Relaxed structures: K2HF

Biaxial strain was applied to K2HF in the (110) plane. Positive strain is tensile. Indices refer to the conventional cell of the ordered crystal (P4/mmm). On the cubic axes of the simpler crystal in which H and F aren't told apart, (110) is of the type {100}. The atoms and the rest of the lattice relaxed, so that the only stress is the imposed one.

K2HF (P4/mmm), relaxed in PBEsol:
{"group": "P4/mmm", "cell": {"a": 3.834, "c": 5.408}, "sites": [["F", "1c", 0.5, 0.5, 0], ["H", "1b", 0, 0, 0.5], ["K", "1a", 0, 0, 0], ["K", "1d", 0.5, 0.5, 0.5]]}

K2HF (P4/mmm), +1% biaxial strain in the (110) plane, relaxed in PBEsol:
{"group": "Cmmm", "cell": {"a": 5.399, "b": 5.476, "c": 5.462}, "sites": [["F", "2b", 0, 0.5, 0], ["H", "2d", 0, 0, 0.5], ["K", "2a", 0, 0, 0], ["K", "2c", 0, 0.5, 0.5]]}

K2HF (P4/mmm), +1% biaxial strain in the (110) plane, relaxed in r2SCAN:
{"group": "Cmmm", "cell": {"a": 5.427, "b": 5.501, "c": 5.491}, "sites": [["F", "2b", 0, 0.5, 0], ["H", "2d", 0, 0, 0.5], ["K", "2a", 0, 0, 0], ["K", "2c", 0, 0.5, 0.5]]}

K2HF (P4/mmm), +2% biaxial strain in the (110) plane, relaxed in PBEsol:
{"group": "Cmmm", "cell": {"a": 5.377, "b": 5.53, "c": 5.516}, "sites": [["F", "2b", 0, 0.5, 0], ["H", "2d", 0, 0, 0.5], ["K", "2a", 0, 0, 0], ["K", "2c", 0, 0.5, 0.5]]}

K2HF (P4/mmm), +2% biaxial strain in the (110) plane, relaxed in r2SCAN:
{"group": "Cmmm", "cell": {"a": 5.407, "b": 5.556, "c": 5.545}, "sites": [["F", "2b", 0, 0.5, 0], ["H", "2d", 0, 0, 0.5], ["K", "2a", 0, 0, 0], ["K", "2c", 0, 0.5, 0.5]]}

K2HF (P4/mmm), +3% biaxial strain in the (110) plane, relaxed in PBEsol:
{"group": "Cmmm", "cell": {"a": 5.357, "b": 5.584, "c": 5.57}, "sites": [["F", "2b", 0, 0.5, 0], ["H", "2d", 0, 0, 0.5], ["K", "2a", 0, 0, 0], ["K", "2c", 0, 0.5, 0.5]]}

K2HF (P4/mmm), +3% biaxial strain in the (110) plane, relaxed in r2SCAN:
{"group": "Cmmm", "cell": {"a": 5.389, "b": 5.61, "c": 5.6}, "sites": [["F", "2b", 0, 0.5, 0], ["H", "2d", 0, 0, 0.5], ["K", "2a", 0, 0, 0], ["K", "2c", 0, 0.5, 0.5]]}

K2HF (P4/mmm), +3% biaxial strain in the (110) plane, other dimensions held, relaxed in PBEsol:
{"group": "Cmmm", "cell": {"a": 5.422, "b": 5.584, "c": 5.57}, "sites": [["F", "2b", 0, 0.5, 0], ["H", "2d", 0, 0, 0.5], ["K", "2a", 0, 0, 0], ["K", "2c", 0, 0.5, 0.5]]}

K2HF (P4/mmm), +3% biaxial strain in the (110) plane, other dimensions held, relaxed in r2SCAN:
{"group": "Cmmm", "cell": {"a": 5.447, "b": 5.61, "c": 5.6}, "sites": [["F", "2b", 0, 0.5, 0], ["H", "2d", 0, 0, 0.5], ["K", "2a", 0, 0, 0], ["K", "2c", 0, 0.5, 0.5]]}
